Relaxed structures: Ni6HfGe4

One point defect at a time was put into Ni6HfGe4: Ni vacancy (11-fold site); Ge vacancy (6-fold site). The perfect cell has 33 atoms. Its lattice was held, and the atoms relaxed.

A neutral Ni vacancy (11-fold site) in Ni6HfGe4 (P-6m2), 33-atom cell, relaxed in r2SCAN:
32
Lattice="6.752 0 3.6113 -3.376 5.8474 3.6113 -3.376 -5.8474 3.6113" pbc="T T T"
Ni 1.28 -3.102 3.618
Ge -3.217 -2.041 3.611
Ge 3.364 -1.946 3.605
Hf 0.02 0.017 3.616
Ni -3.357 0.373 3.607
Ni 3.358 0.415 3.621
Ni -2.056 2.731 3.602
Ge -0.009 3.907 3.618
Ge -1.478 -4.732 5.371
Ge 1.422 -4.725 5.416
Ni -3.383 -3.488 5.449
Ni 3.359 -3.501 5.38
Ge 0 -2.195 5.398
Ni -4.683 -1.191 5.362
Ni 4.705 -1.173 5.385
Ge -4.851 1.098 5.436
Ge -1.949 1.131 5.417
Ge 1.911 1.094 5.434
Ge 4.836 1.106 5.417
Ni -0.003 2.35 5.421
Ge 3.384 3.645 5.4
Ni -1.338 4.671 5.417
Ni 1.34 4.675 5.413
Ni -2.041 -1.159 5.453
Ni 2.066 -1.196 5.472
Ge -3.393 3.646 5.462
Ni -1.318 -3.141 7.187
Ni 1.375 -3.127 7.226
Hf -0.027 0.016 7.223
Ni -3.425 0.443 7.215
Hf 3.371 5.821 7.218
Ni 2.061 2.712 7.258

A neutral Ni vacancy (11-fold site) in Ni6HfGe4 (P-6m2), 33-atom cell, relaxed in PBEsol:
32
Lattice="6.7249 0 3.6028 -3.3624 5.8239 3.6028 -3.3624 -5.8239 3.6028" pbc="T T T"
Ni 1.282 -3.1 3.611
Ge -3.181 -2.046 3.603
Ge 3.343 -1.934 3.596
Hf 0.027 0.028 3.604
Ni -3.345 0.37 3.602
Ni 3.34 0.417 3.61
Ni -2.054 2.723 3.596
Ge -0.016 3.895 3.61
Ge -1.467 -4.7 5.343
Ni -4.66 -1.186 5.337
Ge 1.418 -4.709 5.408
Ni -3.374 -3.471 5.442
Ni 3.346 -3.485 5.363
Ge -0.005 -2.194 5.374
Ni -2.034 -1.155 5.446
Ni 4.682 -1.167 5.366
Ge -4.828 1.101 5.434
Ge -1.937 1.126 5.401
Ge 1.907 1.092 5.425
Ge 4.81 1.106 5.404
Ni -0.001 2.347 5.407
Ge 3.37 3.626 5.384
Ni -1.341 4.657 5.404
Ni 1.33 4.651 5.401
Ni 2.06 -1.196 5.471
Ge -3.388 3.62 5.466
Ni -1.316 -3.13 7.17
Ni 1.369 -3.112 7.207
Hf -0.025 0.014 7.206
Ni -3.399 0.44 7.197
Ni 2.052 2.705 7.241
Hf 3.352 5.786 7.204

A neutral Ni vacancy (11-fold site) in Ni6HfGe4 (P-6m2), 33-atom cell, relaxed in r2SCAN+rVV10:
32
Lattice="6.7284 0 3.6018 -3.3642 5.827 3.6018 -3.3642 -5.827 3.6018" pbc="T T T"
Ni 1.277 -3.094 3.609
Ge -3.195 -2.04 3.602
Ge 3.349 -1.937 3.595
Hf 0.021 0.019 3.607
Ni -3.346 0.37 3.599
Ni 3.345 0.415 3.61
Ni -2.051 2.723 3.593
Ge -0.012 3.895 3.609
Ni -4.664 -1.187 5.343
Ge -1.471 -4.71 5.353
Ge 1.418 -4.709 5.403
Ni -3.373 -3.475 5.436
Ni 3.348 -3.488 5.364
Ge -0.003 -2.192 5.38
Ni -2.034 -1.156 5.441
Ni 4.687 -1.169 5.369
Ge -4.831 1.098 5.425
Ge -1.942 1.127 5.402
Ge 1.906 1.091 5.421
Ge 4.816 1.104 5.403
Ni -0.003 2.344 5.407
Ge 3.372 3.631 5.385
Ni -1.336 4.656 5.403
Ni 1.333 4.657 5.399
Ni 2.06 -1.194 5.462
Ge -3.385 3.629 5.452
Ni -1.315 -3.13 7.17
Ni 1.371 -3.114 7.207
Hf -0.025 0.014 7.204
Ni -3.411 0.441 7.196
Ni 2.053 2.704 7.238
Hf 3.358 5.799 7.199

A neutral Ge vacancy (6-fold site) in Ni6HfGe4 (P-6m2), 33-atom cell, relaxed in r2SCAN:
32
Lattice="6.752 0 3.6113 -3.376 5.8474 3.6113 -3.376 -5.8474 3.6113" pbc="T T T"
Ni -1.283 -3.117 3.594
Ge -3.368 -2.015 3.611
Ge 3.375 -1.948 3.611
Hf 0.03 -0.018 3.611
Ni -3.389 0.393 3.627
Ni 3.378 0.404 3.645
Ni -2.035 2.739 3.596
Ni 2.058 2.669 3.629
Ge -1.346 -4.738 5.391
Ni 3.222 -3.616 5.39
Ni -3.334 -3.523 5.445
Ge 0.054 -2.313 5.443
Ni -4.705 -1.182 5.417
Ni -1.991 -1.199 5.388
Ni 4.706 -1.183 5.42
Ge -4.876 1.121 5.42
Ge -1.918 1.108 5.394
Ge 4.833 1.107 5.44
Ni 0.001 2.364 5.414
Ge -3.346 3.692 5.381
Ge 3.343 3.662 5.413
Ni -1.274 4.691 5.38
Ni 1.366 4.865 5.444
Ni 2.052 -1.243 5.454
Ge 1.882 1.051 5.453
Hf 3.212 -5.735 7.114
Ge -3.315 -1.924 7.223
Ni -3.34 0.429 7.189
Ni -2.037 2.72 7.189
Ni 2.047 2.716 7.223
Ni 1.334 -3.169 7.256
Hf -0.179 0.086 7.331

A neutral Ge vacancy (6-fold site) in Ni6HfGe4 (P-6m2), 33-atom cell, relaxed in PBEsol:
32
Lattice="6.7249 0 3.6028 -3.3624 5.8239 3.6028 -3.3624 -5.8239 3.6028" pbc="T T T"
Ni -1.279 -3.102 3.584
Ge -3.359 -2.011 3.6
Hf 0.029 -0.017 3.603
Ni -3.376 0.39 3.62
Ni 3.367 0.405 3.632
Ni -2.026 2.729 3.586
Ni 2.047 2.658 3.621
Ge -1.339 -4.717 5.379
Ni 3.18 -3.615 5.379
Ni -3.322 -3.506 5.436
Ge 0.053 -2.305 5.429
Ni -4.683 -1.179 5.404
Ni -1.987 -1.194 5.372
Ni 2.047 -1.235 5.436
Ni 4.684 -1.183 5.409
Ge -4.862 1.121 5.409
Ge -1.912 1.106 5.382
Ge 1.883 1.053 5.437
Ge 4.811 1.103 5.427
Ni 0.004 2.359 5.399
Ge -3.333 3.667 5.371
Ge 3.323 3.65 5.4
Ni -1.27 4.669 5.373
Ni 1.358 4.878 5.43
Hf 3.222 -5.727 7.115
Ni 1.321 -3.159 7.237
Ge -3.3 -1.91 7.208
Ni -3.328 0.436 7.174
Ni -2.029 2.706 7.176
Ni 2.042 2.704 7.206
Ge 0.005 3.88 7.206
Hf -0.154 0.073 7.296

A neutral Ge vacancy (6-fold site) in Ni6HfGe4 (P-6m2), 33-atom cell, relaxed in r2SCAN+rVV10:
32
Lattice="6.7284 0 3.6018 -3.3642 5.827 3.6018 -3.3642 -5.827 3.6018" pbc="T T T"
Ni -1.28 -3.106 3.583
Ge -3.358 -2.01 3.601
Ge 3.363 -1.942 3.602
Hf 0.031 -0.018 3.602
Ni -3.379 0.39 3.618
Ni 3.37 0.404 3.633
Ni -2.027 2.731 3.586
Ni 2.05 2.662 3.62
Ge -1.339 -4.72 5.378
Ni 3.199 -3.606 5.375
Ni -3.322 -3.51 5.433
Ge 0.054 -2.307 5.428
Ni -4.687 -1.179 5.403
Ni -1.986 -1.195 5.372
Ni 2.045 -1.237 5.439
Ni 4.687 -1.181 5.407
Ge -4.861 1.118 5.406
Ge -1.913 1.105 5.378
Ge 1.879 1.051 5.438
Ge 4.815 1.104 5.427
Ni 0.002 2.358 5.399
Ge -3.335 3.675 5.368
Ge 3.33 3.651 5.399
Ni -1.271 4.675 5.367
Ni 1.359 4.859 5.431
Hf 3.211 -5.719 7.105
Ni 1.328 -3.162 7.234
Ge -3.302 -1.914 7.205
Ni -3.326 0.431 7.173
Ni -2.029 2.706 7.173
Ni 2.039 2.707 7.204
Hf -0.17 0.079 7.302
